Crystal record: Y2Zn2Al (P4/mbm)

The starting structure is a calculated one from the Alexandria database (agm002956799).

We optimised the atoms and lattice with plane-wave r2SCAN in our DFT code, keeping the symmetry. We then ran the hybrid HSE06 (our DFT code) on the result. For comparison we relaxed it with PBEsol (our DFT code) and the machine-learned potential PET-MAD-S 1.6.

Computing times, on virtual CPUs of a shared AMD EPYC server
Method | k-points | One run
r2SCAN (our DFT code) | 5×5×8 | 45 s on 1 CPU
r2SCAN (VASP) | 5×5×8 | not given
PBEsol (our DFT code) | 5×5×8 | 26 s on 1 CPU
r2SCAN+rVV10 (our DFT code) | 5×5×8 | 34 s on 1 CPU
rMS-RPBEl (VASP) | 5×5×8 | not given
HSE06 (our DFT code) | 5×5×8 | 52 s on 6 CPUs
HSE12 (our DFT code) | 5×5×8 | 58 s on 6 CPUs
PET-MAD-S 1.6 | n/a | under 1 s on 1 CPU
One run is the wall time to compute the 10-atom cell from scratch, at fixed geometry with those k-points, plus any analysis of its bands, orbitals and charges, which differs between methods.

HSE06 tends to make a metal's bands too wide and its moments too large, so a GGA is often nearer to measurement. The density of states is a broadened average over interpolated bands, and can be 20% or more from the value at the Fermi level itself.

data_Y2Zn2Al
_symmetry_space_group_name_H-M 'P4/mbm'
_symmetry_Int_Tables_number 127
_cell_length_a 7.009
_cell_length_b 7.009
_cell_length_c 4.406
_cell_angle_alpha 90
_cell_angle_beta 90
_cell_angle_gamma 90
loop_
_atom_site_label
_atom_site_fract_x
_atom_site_fract_y
_atom_site_fract_z
Al1 0 0 0.5
Zn1 0.1268 0.3732 0.5
Y1 0.3256 0.1744 0

Property | Method and value
Formation energy (eV/atom) | r2SCAN gives −0.449, PBEsol gives −0.405, PET-MAD-S 1.6 gives −0.456
Volume per atom (Å³) | r2SCAN gives 21.64, PBEsol gives 20.93, PET-MAD-S 1.6 gives 21.61
Bulk modulus (GPa) | PBEsol gives 72
Density of states at E_F (states/eV per atom) | r2SCAN gives 0.81, HSE06 gives 0.62, PBEsol gives 0.88
Shear modulus (GPa) | PBEsol gives 37
Debye temperature from elasticity (K) | PBEsol gives 317
Highest phonon at Γ (cm⁻¹) | PBEsol gives 223, PET-MAD-S 1.6 gives 213

It has no band gap in r2SCAN. It has none in HSE06 or HSE12 either.

At 0 K, PBEsol finds no imaginary vibration at the zone centre, though PET-MAD-S 1.6 finds it unstable, with imaginary vibration at the zone centre (down to 66i cm⁻¹).